Relaxed structures: InGaAl3Sb5

One point defect at a time was put into InGaAl3Sb5: In-on-Al antisite (site 3 of 3); Sb interstitial. The perfect cell has 50 atoms. Its lattice was held, and the atoms relaxed.

InGaAl3Sb5 (Imm2), relaxed in r2SCAN:
{"group": "Imm2", "cell": {"a": 4.415, "b": 4.416, "c": 31.2}, "sites": [["Al", "2a", 0, 0, 0.2016], ["Al", "2a", 0, 0, 0.3962], ["Al", "2a", 0, 0, 0.6036], ["Ga", "2a", 0, 0, 0.7988], ["In", "2a", 0, 0, 0.9999], ["Sb", "2b", 0, 0.5, 0.0552], ["Sb", "2b", 0, 0.5, 0.2503], ["Sb", "2b", 0, 0.5, 0.4446], ["Sb", "2b", 0, 0.5, 0.6526], ["Sb", "2b", 0, 0.5, 0.8473]]}

A neutral In-on-Al antisite (site 3 of 3) in InGaAl3Sb5 (Imm2), 50-atom cell, relaxed in r2SCAN:
50
Lattice="-8.8305 4.4155 0 -4.4152 -8.8311 0 -6.6229 -2.2078 15.5998" pbc="T T T"
Sb -8.94 -6.622 1.646
Sb -4.306 -6.625 1.646
Sb -8.804 -2.209 1.72
Sb -4.415 -2.208 1.722
Sb -8.857 2.209 1.72
Al -11.074 -6.614 3.231
In -6.623 -6.623 3.223
Al -11.002 -2.217 3.231
Al -6.611 -2.175 3.236
Al -11.05 2.175 3.236
Sb -6.624 -8.93 4.832
Sb -11.038 -4.416 4.764
Sb -6.622 -4.316 4.832
Sb -11.038 -0.022 4.767
Sb -6.623 0.022 4.767
Al -8.844 -8.841 6.313
Al -13.232 -4.429 6.311
Al -8.844 -4.402 6.311
Al -13.232 0.01 6.313
Al -8.83 0 6.294
Sb -13.238 -6.632 7.827
Sb -8.829 -6.622 7.814
Sb -13.248 -2.209 7.814
Sb -8.839 -2.199 7.827
Sb -4.415 -2.208 7.838
Ga -11.033 -6.627 9.33
Ga -6.623 -6.623 9.324
Ga -11.044 -2.204 9.33
Ga -6.627 -2.211 9.333
Ga -11.034 2.211 9.333
Sb -11.04 -8.831 10.838
Sb -15.454 -4.414 10.835
Sb -11.038 -4.416 10.836
Sb -6.623 -4.417 10.835
Sb -11.036 0 10.838
Al -8.834 -8.825 12.35
Al -13.249 -4.422 12.353
Al -8.827 -4.409 12.353
Al -13.242 -0.006 12.35
Al -8.831 0 12.362
Sb -17.661 -6.623 13.837
Sb -13.244 -6.624 13.868
Sb -8.817 -6.614 13.853
Sb -13.259 -2.217 13.853
Sb -8.833 -2.207 13.868
In -15.466 -6.603 15.569
In -11.022 -6.603 15.572
In -15.453 -2.208 15.596
In -11.055 -2.228 15.572
In -15.44 2.187 15.569

A neutral In-on-Al antisite (site 3 of 3) in InGaAl3Sb5 (Imm2), 50-atom cell, relaxed in PBEsol:
50
Lattice="-8.8022 4.4015 0 -4.4011 -8.8029 0 -6.6017 -2.2007 15.5199" pbc="T T T"
Sb -8.908 -6.601 1.635
Sb -4.296 -6.604 1.635
Sb -8.777 -2.202 1.706
Sb -4.401 -2.201 1.708
Sb -8.828 2.202 1.706
Al -11.038 -6.593 3.213
In -6.602 -6.602 3.207
Al -10.967 -2.21 3.213
Al -6.59 -2.169 3.216
Al -11.014 2.169 3.216
Sb -11.003 -4.401 4.739
Sb -11.003 -0.021 4.74
Sb -6.602 0.021 4.74
Sb -6.603 -8.9 4.805
Sb -6.601 -4.304 4.805
Al -8.816 -8.813 6.281
Al -13.189 -4.414 6.279
Al -8.816 -4.389 6.279
Al -13.189 0.01 6.281
Al -8.802 0 6.262
Sb -13.195 -6.611 7.789
Sb -8.8 -6.601 7.777
Sb -13.205 -2.202 7.777
Sb -8.81 -2.192 7.789
Sb -4.401 -2.201 7.8
Ga -10.997 -6.606 9.283
Ga -6.602 -6.602 9.277
Ga -11.008 -2.197 9.283
Ga -6.606 -2.205 9.286
Ga -10.998 2.205 9.286
Sb -11.005 -8.804 10.782
Sb -15.404 -4.399 10.779
Sb -11.003 -4.401 10.78
Sb -6.601 -4.404 10.779
Sb -11 0.001 10.782
Al -8.806 -8.796 12.289
Al -13.206 -4.408 12.291
Al -8.799 -4.395 12.291
Al -13.2 -0.007 12.289
Al -8.802 0 12.3
Sb -17.604 -6.602 13.77
Sb -13.201 -6.603 13.801
Sb -8.789 -6.593 13.786
Sb -13.217 -2.21 13.786
Sb -8.804 -2.2 13.801
In -15.417 -6.583 15.489
In -10.986 -6.583 15.492
In -15.404 -2.201 15.517
In -11.019 -2.22 15.492
In -15.391 2.181 15.489

A neutral Sb interstitial in InGaAl3Sb5 (Imm2), 50-atom cell, relaxed in r2SCAN:
51
Lattice="-8.8305 4.4155 0 -4.4152 -8.8311 0 -6.6229 -2.2078 15.5998" pbc="T T T"
Sb -10.111 -4.409 0.834
In -7.131 -4.393 1.141
Sb -4.419 -6.589 1.622
Sb -4.377 -2.236 1.63
Sb -8.868 2.2 1.677
Sb -8.922 -6.897 1.884
Sb -8.908 -1.904 1.898
Al -6.577 -6.577 3.212
Al -6.56 -2.252 3.205
Al -11.054 2.203 3.202
Al -11.162 -2.171 3.287
Al -6.745 2.149 3.3
Sb -6.623 -8.826 4.714
Sb -11.065 -4.423 4.752
Sb -6.627 -4.411 4.796
Sb -6.659 -0.059 4.786
Sb -11.1 0.036 4.785
Al -8.829 -8.817 6.248
Al -13.27 -4.425 6.274
Al -8.855 -4.414 6.279
Al -4.437 -4.392 6.33
Al -8.87 -0.029 6.281
Sb -13.249 -6.639 7.77
Sb -8.833 -6.624 7.774
Sb -13.247 -2.214 7.783
Sb -8.847 -2.218 7.797
Sb -4.415 -2.171 7.79
Ga -11.041 -6.632 9.275
Ga -6.623 -6.622 9.276
Ga -11.046 -2.22 9.293
Ga -6.619 -2.188 9.279
Ga -11.032 2.201 9.276
Sb -11.03 -8.829 10.794
Sb -15.408 -4.423 10.767
Sb -11.036 -4.427 10.781
Sb -6.591 -4.402 10.766
Sb -11.009 -0.004 10.78
Al -8.784 -8.828 12.245
Al -8.808 -4.387 12.249
Al -13.22 -4.467 12.315
Al -13.214 -0.03 12.28
Al -8.811 0.045 12.316
Sb -17.712 -6.626 13.721
Sb -8.738 -6.612 13.706
Sb -13.389 -6.624 13.832
Sb -13.238 -2.231 13.786
Sb -8.858 -2.193 13.766
In -10.957 -6.619 15.352
In -11.041 -2.251 15.486
In -15.439 -2.162 15.485
In -6.685 -2.213 15.512

A neutral Sb interstitial in InGaAl3Sb5 (Imm2), 50-atom cell, relaxed in PBEsol:
51
Lattice="-8.8022 4.4015 0 -4.4011 -8.8029 0 -6.6017 -2.2007 15.5199" pbc="T T T"
Sb -10.215 -4.397 0.988
In -7.039 -4.403 1.224
Sb -4.4 -6.567 1.562
Sb -4.377 -2.245 1.595
Sb -8.834 2.21 1.641
Sb -8.855 -6.844 1.85
Sb -8.866 -1.953 1.853
Al -6.514 -6.599 3.223
Al -6.52 -2.222 3.213
Al -11.022 2.188 3.157
Al -11.134 -2.149 3.257
Al -6.714 2.156 3.265
Sb -6.598 -8.832 4.695
Sb -11.019 -4.398 4.715
Sb -11.055 0.046 4.749
Sb -6.602 -4.405 4.766
Sb -6.636 -0.037 4.761
Al -8.795 -8.781 6.219
Al -13.216 -4.423 6.24
Al -8.822 -4.398 6.249
Al -4.417 -4.374 6.291
Al -8.844 -0.028 6.251
Sb -13.201 -6.625 7.74
Sb -8.796 -6.598 7.744
Sb -13.2 -2.208 7.731
Sb -4.404 -2.158 7.746
Sb -8.817 -2.21 7.764
Ga -10.996 -6.625 9.234
Ga -6.585 -6.589 9.235
Ga -11.018 -2.217 9.245
Ga -6.596 -2.175 9.232
Ga -11.001 2.2 9.222
Sb -15.345 -4.405 10.706
Sb -11.003 -4.423 10.721
Sb -6.537 -4.371 10.72
Sb -10.969 0.001 10.713
Sb -10.977 -8.808 10.758
Al -8.73 -8.809 12.197
Al -13.185 -8.724 12.247
Al -8.771 -4.368 12.158
Al -13.143 -0.02 12.245
Al -13.174 -4.477 12.26
Sb -8.719 -6.579 13.621
Sb -17.572 -6.599 13.739
Sb -13.214 -2.236 13.712
Sb -8.873 -2.177 13.655
Sb -13.494 -6.604 13.806
In -10.979 -6.592 15.191
In -15.406 -2.159 15.404
In -11.023 -2.242 15.4
In -6.704 -2.209 15.363
